Relaxed structures: MgInAlO4

One point defect at a time was put into MgInAlO4: O vacancy (next to 2 Al, 1 In and 1 Mg); Al vacancy; In vacancy. The perfect cell has 28 atoms. Its lattice was held, and the atoms relaxed.

A neutral O vacancy (next to 2 Al, 1 In and 1 Mg) in MgInAlO4 (Imma), 28-atom cell, relaxed in PBEsol (VASP):
27
Lattice="-5.9257 0 0 0 -6.129 0 0 0 8.6152" pbc="T T T"
In 0 -6.106 0.111
O -4.473 -1.532 0.214
O -1.453 -1.532 0.214
Mg -2.963 -4.536 1.031
O -2.963 -2.867 2.127
O 0 -2.892 2.116
O -2.963 -0.2 2.052
Al -4.4 -1.63 2.169
Al -1.526 -1.63 2.169
O 0 -0.212 2.198
Mg 0 -4.574 3.267
In -2.963 -6.016 4.145
O -4.404 -1.504 4.052
O -1.522 -1.504 4.052
O -4.426 -4.55 4.558
O -1.5 -4.55 4.558
In -2.963 -2.845 4.983
Mg 0 -1.619 5.28
O -2.963 -5.818 6.416
Al -4.555 -4.774 6.399
Al -1.371 -4.774 6.399
O 0 -3.369 6.411
O 0 -6.062 6.459
Mg -2.963 -1.318 7.628
O -4.441 -4.601 8.293
O -1.485 -4.601 8.293
In 0 -3.052 8.549

A neutral Al vacancy in MgInAlO4 (Imma), 28-atom cell, spin-polarized, relaxed in PBEsol (VASP):
{"group": "P2/m", "cell": {"a": 5.926, "b": 6.129, "c": 8.615, "beta": 90.0}, "sites": [["Al", "1a", 0, 0, 0], ["Al", "1f", 0, 0.5, 0.5], ["Al", "1h", 0.5, 0.5, 0.5], ["In", "4o", 0.2597, 0.2469, 0.2457], ["Mg", "2m", 0.2433, 0, 0.6194], ["Mg", "2n", 0.2318, 0.5, 0.8618], ["O", "2m", 0.0052, 0, 0.2272], ["O", "2m", 0.4958, 0, 0.2506], ["O", "2n", 0.0147, 0.5, 0.2835], ["O", "2n", 0.4965, 0.5, 0.7253], ["O", "4o", 0.1953, 0.2437, 0.9989], ["O", "4o", 0.2498, 0.2874, 0.5006]]}

A neutral In vacancy in MgInAlO4 (Imma), 28-atom cell, spin-polarized, relaxed in PBEsol (VASP):
{"group": "P2/m", "cell": {"a": 6.129, "b": 5.926, "c": 8.615, "beta": 90.0}, "sites": [["Al", "4o", 0.246, 0.2448, 0.2475], ["In", "1d", 0.5, 0, 0], ["In", "1f", 0, 0.5, 0.5], ["In", "1h", 0.5, 0.5, 0.5], ["Mg", "2m", 0.2508, 0, 0.6247], ["Mg", "2n", 0.2421, 0.5, 0.88], ["O", "2m", 0.0434, 0, 0.2631], ["O", "2m", 0.4689, 0, 0.2518], ["O", "2n", 0.0346, 0.5, 0.2507], ["O", "2n", 0.4702, 0.5, 0.2512], ["O", "4o", 0.2505, 0.2516, 0.4731], ["O", "4o", 0.2598, 0.2548, 0.0329]]}
